Cubic ZrTiIr4 from first principles

The starting structure is that of ZrCo2 (Fd-3m), with Co replaced by Ir and half of the Zr replaced by Ti in one ordered arrangement.

Method
VASP relaxed the cell in PBEsol, with PBE PAW potentials (Ti_sv, Zr_sv, Ir), a 450 eV cutoff, Gaussian smearing of 0.1 eV. A copy was also relaxed with the machine-learned potential PET-OMAD-S.

Computing times, on virtual CPUs of a shared server
Method | k-points | One run
PBEsol (VASP) | 9×9×9 | 63 s on 1 CPU
r2SCAN (VASP) | 9×9×9 | 2.6 min on 1 CPU
PET-OMAD-S | n/a | under 1 s on 1 CPU
One run is the wall time to compute the 6-atom cell from scratch, at fixed geometry with those k-points, plus any analysis of its bands, orbitals and charges, which differs between methods.

A machine-learned potential finds that this structure, once disturbed, distorts and gains at least 89 meV per atom. The density of states is a broadened average over interpolated bands, and can be 20% or more from the value at the Fermi level itself.

Structure
The crystal is cubic (F-43m). Its primitive cell in extended XYZ format, in Å:
6
Lattice="0 3.6394 3.6394 3.6394 0 3.6394 3.6394 3.6394 0" pbc="T T T"
Ti 5.459 5.459 5.459
Zr 0 0 0
Ir 4.547 2.731 4.547
Ir 4.547 4.547 2.731
Ir 2.731 4.547 4.547
Ir 2.731 2.731 2.731

Properties
Property | Method and value
Formation energy (eV/atom) | PBEsol gives −0.533, PET-OMAD-S gives −0.522
Volume per atom (Å³) | PBEsol gives 16.07, PET-OMAD-S gives 16.04
Density of states at E_F (states/eV per atom) | PBEsol gives 1.08

It has no band gap in PBEsol, and the states at the Fermi level are mainly Ir d and Ti d.

Stability
At 0 K, PET-OMAD-S finds it unstable, with imaginary vibration at the zone centre (down to 104i cm⁻¹).